Relaxed structures: Nb2W2S7Te

In Nb2W2S7Te, one Nb atom in 8 (6-fold site) was replaced by Ta or Bi. All runs used one cell of 48 atoms, in which the atoms and the lattice relaxed.

Nb2W2S7Te (Cm), relaxed in r2SCAN+D3(BJ):
{"group": "Cm", "cell": {"a": 25.966, "b": 3.24, "c": 5.724, "beta": 102.14}, "sites": [["Nb", "2a", 0.1291, 0, 0.4585], ["Nb", "2a", 0.3666, 0, 0.0275], ["S", "2a", 0.0679, 0.5, 0.2298], ["S", "2a", 0.0689, 0, 0.7436], ["S", "2a", 0.1891, 0, 0.858], ["S", "2a", 0.1903, 0.5, 0.3472], ["S", "2a", 0.3067, 0, 0.6364], ["S", "2a", 0.3081, 0.5, 0.149], ["S", "2a", 0.4277, 0, 0.7566], ["Te", "2a", 0.4487, 0.5, 0.2891], ["W", "2a", 0.1291, 0.5, 0.9654], ["W", "2a", 0.3679, 0.5, 0.539]]}

Nb2W2S7Te (started in Cm), relaxed in rVV10 (doubtful: it relaxed to a cell whose proportions differ from the given one's by over 8%):
48
Lattice="-1.2332 -6.5746 5.6661 1.2325 -6.5747 -5.6664 11.9085 1.6444 5.4293" pbc="T T T"
Te 2.078 -6.575 -3.478
S 5.629 -6.575 -2.735
W 3.713 -6.575 -1.175
W 3.714 -3.287 -1.175
S 2.007 -8.218 -0.592
S 2.007 -4.931 -0.592
S 2.008 -1.644 -0.592
S 8.174 -6.574 -0.338
S 8.174 -3.287 -0.338
S 5.064 -8.218 0.045
S 5.064 -4.931 0.046
S 11.253 -6.574 0.328
Nb 9.503 -8.218 0.959
Nb 9.503 -4.93 0.959
Nb 3.141 -11.505 1.61
Nb 3.141 -8.218 1.61
Nb 3.141 -4.931 1.61
Nb 3.142 -1.643 1.61
Te 0.845 -9.862 2.188
Te 0.845 -6.574 2.188
Te 0.845 -3.287 2.188
S 7.569 -8.218 2.565
S 7.57 -4.93 2.565
S 7.57 -1.643 2.565
S 4.396 -9.862 2.931
S 4.396 -6.575 2.931
S 4.396 -3.287 2.932
S 10.599 -8.218 3.226
S 10.599 -4.93 3.226
S 10.599 -1.643 3.226
W 8.879 -9.861 3.826
W 8.879 -6.574 3.826
W 8.88 -3.287 3.827
W 8.88 0.001 3.827
W 2.481 -6.575 4.491
W 2.481 -3.287 4.491
S 0.775 -4.931 5.074
S 6.941 -6.574 5.329
S 6.941 -3.287 5.329
S 3.831 -8.218 5.712
S 3.831 -4.931 5.712
S 10.02 -9.861 5.994
S 10.02 -6.574 5.994
S 10.02 -3.287 5.994
Nb 8.27 -8.218 6.625
Nb 8.27 -4.93 6.625
S 6.337 -4.93 8.232
S 9.366 -4.93 8.892

Nb2W2S7Te (started in Cm), relaxed in HSE06+D3(BJ):
48
Lattice="-1.1992 -6.3363 5.4893 1.1996 -6.3364 -5.4893 11.3862 1.5837 5.2163" pbc="T T T"
Te 1.94 -6.336 -3.388
S 5.466 -6.336 -2.653
W 3.546 -6.337 -1.157
W 3.546 -3.168 -1.157
S 1.86 -7.921 -0.591
S 1.86 -4.752 -0.591
S 1.86 -1.584 -0.591
S 7.786 -6.337 -0.361
S 7.786 -3.169 -0.361
S 4.887 -7.92 0.035
S 4.887 -4.752 0.035
S 10.834 -6.337 0.295
Nb 9.103 -7.921 0.899
Nb 9.103 -4.753 0.899
Nb 3.003 -11.088 1.545
Nb 3.003 -7.92 1.545
Nb 3.003 -4.752 1.545
Nb 3.003 -1.583 1.545
Te 0.74 -9.505 2.102
Te 0.74 -6.336 2.102
Te 0.74 -3.168 2.102
S 7.203 -7.921 2.445
S 7.203 -4.753 2.445
S 7.203 -1.585 2.445
S 4.267 -9.504 2.837
S 4.267 -6.336 2.837
S 4.267 -3.168 2.837
S 10.194 -7.921 3.102
S 10.194 -4.753 3.102
S 10.194 -1.584 3.102
W 8.495 -9.505 3.68
W 8.495 -6.337 3.68
W 8.495 -3.169 3.68
W 8.495 0 3.68
W 2.347 -6.337 4.332
W 2.347 -3.168 4.332
S 0.661 -4.752 4.899
S 6.586 -6.337 5.128
S 6.586 -3.169 5.128
S 3.687 -7.92 5.525
S 3.687 -4.752 5.525
S 9.635 -9.505 5.784
S 9.635 -6.337 5.784
S 9.635 -3.169 5.784
Nb 7.904 -7.921 6.388
Nb 7.904 -4.753 6.388
S 6.003 -4.753 7.934
S 8.994 -4.753 8.592

Ta substituting for Nb (6-fold site) in Nb2W2S7Te (Cm), 1 in 8, relaxed in r2SCAN+D3(BJ):
48
Lattice="-1.219 -6.4841 5.5918 1.2188 -6.4841 -5.5918 11.8273 1.6213 5.3697" pbc="T T T"
Te 2.085 -6.475 -3.426
S 5.576 -6.478 -2.703
W 3.688 -6.481 -1.159
W 3.688 -3.241 -1.16
S 2.009 -8.105 -0.588
S 2.007 -4.863 -0.583
S 2.006 -1.622 -0.583
S 8.125 -6.478 -0.318
S 8.125 -3.248 -0.318
S 5.019 -8.104 0.04
S 5.014 -4.86 0.044
S 11.154 -6.476 0.339
Nb 9.433 -8.111 0.958
Ta 9.433 -4.863 0.952
Nb 3.124 -11.337 1.583
Nb 3.126 -8.111 1.581
Nb 3.12 -4.873 1.59
Nb 3.119 -1.615 1.59
Te 0.857 -9.723 2.164
Te 0.861 -6.494 2.165
Te 0.869 -3.246 2.167
S 7.524 -8.109 2.548
S 7.534 -4.863 2.541
S 7.524 -1.616 2.549
S 4.362 -9.725 2.893
S 4.359 -6.491 2.892
S 4.354 -3.243 2.886
S 10.51 -8.109 3.199
S 10.503 -4.863 3.187
S 10.51 -1.616 3.199
W 8.817 -9.729 3.785
W 8.816 -6.489 3.792
W 8.816 -3.237 3.792
W 8.818 0.004 3.785
W 2.468 -6.488 4.432
W 2.469 -3.244 4.433
S 0.789 -4.864 5.005
S 6.902 -6.483 5.269
S 6.903 -3.242 5.269
S 3.795 -8.107 5.636
S 3.799 -4.866 5.633
S 9.935 -9.733 5.93
S 9.94 -6.484 5.926
S 9.941 -3.242 5.927
Nb 8.213 -8.098 6.55
Nb 8.214 -4.863 6.552
S 6.302 -4.863 8.136
S 9.296 -4.863 8.789

Ta substituting for Nb (6-fold site) in Nb2W2S7Te (Cm), 1 in 8, relaxed in rVV10 (doubtful: it relaxed to a cell whose proportions differ from the given one's by over 8%):
48
Lattice="-1.2326 -6.5738 5.6641 1.232 -6.5738 -5.6642 11.9208 1.6441 5.4312" pbc="T T T"
Te 2.082 -6.573 -3.476
S 5.634 -6.573 -2.734
W 3.718 -6.574 -1.174
W 3.718 -3.287 -1.175
S 2.014 -8.217 -0.592
S 2.014 -4.93 -0.591
S 2.014 -1.644 -0.591
S 8.182 -6.567 -0.327
S 8.182 -3.292 -0.327
S 5.068 -8.218 0.046
S 5.067 -4.93 0.046
S 11.256 -6.566 0.338
Nb 9.51 -8.223 0.965
Ta 9.509 -4.93 0.959
Nb 3.145 -11.503 1.61
Nb 3.146 -8.218 1.609
Nb 3.146 -4.931 1.611
Nb 3.146 -1.643 1.61
Te 0.848 -9.86 2.188
Te 0.848 -6.574 2.187
Te 0.849 -3.287 2.188
S 7.575 -8.22 2.568
S 7.581 -4.929 2.559
S 7.575 -1.639 2.568
S 4.402 -9.861 2.93
S 4.402 -6.575 2.931
S 4.402 -3.287 2.931
S 10.608 -8.22 3.23
S 10.606 -4.93 3.218
S 10.609 -1.64 3.23
W 8.888 -9.862 3.823
W 8.886 -6.577 3.831
W 8.886 -3.281 3.831
W 8.888 0.003 3.824
W 2.485 -6.574 4.489
W 2.485 -3.287 4.49
S 0.781 -4.93 5.073
S 6.949 -6.573 5.33
S 6.949 -3.286 5.33
S 3.835 -8.217 5.71
S 3.835 -4.931 5.71
S 10.023 -9.867 6.002
S 10.029 -6.573 5.995
S 10.029 -3.286 5.995
Nb 8.277 -8.21 6.629
Nb 8.278 -4.93 6.63
S 6.343 -4.929 8.229
S 9.378 -4.93 8.892

Bi substituting for Nb (6-fold site) in Nb2W2S7Te (Cm), 1 in 8, relaxed in r2SCAN+D3(BJ):
48
Lattice="-1.2188 -6.5383 5.6772 1.2191 -6.5391 -5.678 11.8109 1.6349 5.448" pbc="T T T"
Te 2.066 -6.612 -3.477
S 5.57 -6.58 -2.725
W 3.68 -6.555 -1.184
W 3.683 -3.315 -1.16
S 1.995 -8.174 -0.566
S 2.007 -4.913 -0.577
S 2.028 -1.641 -0.62
S 8.121 -6.678 -0.54
S 4.974 -8.176 0.032
S 4.992 -4.942 0.047
Nb 9.439 -8.226 0.911
Bi 9.397 -4.901 1.01
Nb 3.164 -1.636 1.535
Nb 3.086 -11.562 1.626
Nb 3.078 -8.177 1.641
Nb 3.099 -4.792 1.633
Te 0.933 -9.857 2.238
Te 0.937 -6.494 2.236
Te 0.861 -3.198 2.199
S 7.534 -8.026 2.533
S 7.536 -1.776 2.529
S 4.285 -9.855 2.906
S 4.286 -6.503 2.916
S 7.409 -4.9 2.857
S 4.352 -3.227 2.962
S 10.509 -8.029 3.178
S 10.511 -1.773 3.176
S 10.49 -4.9 3.514
W 8.832 -9.682 3.723
W 8.83 -0.123 3.722
W 8.774 -6.513 4
W 8.773 -3.288 3.998
W 2.456 -6.503 4.519
W 2.455 -3.254 4.494
S 6.903 -9.665 5.134
S 0.779 -4.899 5.094
S 6.836 -6.515 5.437
S 6.835 -3.287 5.439
S 3.818 -8.175 5.678
S 3.758 -4.872 5.722
S 10.017 -9.674 5.802
S 10.012 -0.131 5.8
S 9.965 -6.517 6.101
S 9.961 -3.284 6.1
Nb 8.224 -8.116 6.586
Nb 8.197 -4.902 6.716
S 6.305 -4.902 8.275
S 9.276 -4.902 8.921

Bi substituting for Nb (6-fold site) in Nb2W2S7Te (Cm), 1 in 8, relaxed in rVV10 (doubtful: it relaxed to a cell whose proportions differ from the given one's by over 8%):
48
Lattice="-1.2328 -6.6412 5.7579 1.2359 -6.6418 -5.758 11.8716 1.6578 5.506" pbc="T T T"
Te 2.059 -6.705 -3.529
S 5.61 -6.679 -2.767
W 3.7 -6.656 -1.198
W 3.705 -3.36 -1.177
S 1.991 -8.302 -0.575
S 8.158 -6.801 -0.57
S 2.004 -4.989 -0.584
S 2.018 -1.668 -0.626
S 5.02 -8.304 0.034
S 5.041 -5.016 0.044
Nb 9.497 -8.353 0.912
Bi 9.451 -4.98 1.015
Nb 3.103 -11.733 1.645
Nb 3.121 -4.88 1.65
Nb 3.17 -1.661 1.563
Nb 3.098 -8.305 1.66
Te 0.846 -3.262 2.228
Te 0.911 -10.006 2.262
Te 0.915 -6.602 2.261
S 7.565 -8.161 2.547
S 7.567 -1.802 2.542
S 4.319 -10.007 2.945
S 7.438 -4.981 2.886
S 4.321 -6.61 2.957
S 4.378 -3.281 3
S 10.589 -8.163 3.201
S 10.589 -1.798 3.199
S 10.567 -4.98 3.557
W 8.883 -9.834 3.763
W 8.88 -0.13 3.761
W 8.828 -6.619 4.03
W 8.826 -3.341 4.028
W 2.463 -6.612 4.583
W 2.461 -3.307 4.561
S 6.923 -9.804 5.185
S 0.76 -4.977 5.165
S 6.865 -6.623 5.498
S 6.863 -3.34 5.499
S 3.841 -8.303 5.766
S 3.788 -4.952 5.803
S 10.094 -9.812 5.865
S 10.087 -0.152 5.863
S 10.027 -6.622 6.169
S 10.021 -3.338 6.168
Nb 8.268 -8.251 6.667
Nb 8.24 -4.982 6.79
S 6.326 -4.981 8.381
S 9.33 -4.981 9.034

Bi substituting for Nb (6-fold site) in Nb2W2S7Te (Cm), 1 in 8, relaxed in HSE06+D3(BJ):
48
Lattice="-1.1998 -6.4092 5.5839 1.198 -6.4108 -5.5862 11.359 1.6052 5.3039" pbc="T T T"
Te 1.921 -6.497 -3.436
S 5.441 -6.449 -2.697
W 3.542 -6.435 -1.181
W 3.548 -3.253 -1.162
S 1.848 -8.013 -0.562
S 7.782 -6.534 -0.575
S 1.861 -4.816 -0.583
S 1.884 -1.611 -0.633
S 4.828 -8.016 0.035
S 4.857 -4.847 0.044
Nb 9.099 -8.065 0.852
Bi 9.06 -4.801 0.954
Nb 3.04 -1.602 1.498
Nb 2.959 -11.337 1.569
Nb 2.945 -8.024 1.619
Nb 2.975 -4.695 1.583
Te 0.746 -3.114 2.147
Te 0.814 -9.682 2.177
Te 0.828 -6.354 2.177
S 7.203 -7.862 2.445
S 7.207 -1.739 2.439
S 4.181 -9.671 2.847
S 7.078 -4.799 2.761
S 4.18 -6.373 2.858
S 4.243 -3.164 2.903
S 10.174 -7.864 3.091
S 10.176 -1.738 3.088
S 10.163 -4.799 3.425
W 8.504 -9.504 3.615
W 8.502 -0.102 3.613
W 8.444 -6.381 3.899
W 8.442 -3.218 3.896
W 2.34 -6.375 4.424
W 2.336 -3.18 4.409
S 6.582 -9.481 5.005
S 0.65 -4.804 4.988
S 6.504 -6.383 5.301
S 6.503 -3.217 5.304
S 3.7 -8.016 5.574
S 3.642 -4.776 5.627
S 9.695 -9.487 5.667
S 9.689 -0.121 5.662
S 9.653 -6.386 5.967
S 9.648 -3.214 5.964
Nb 7.907 -7.948 6.434
Nb 7.882 -4.801 6.566
S 5.99 -4.801 8.078
S 8.976 -4.802 8.732
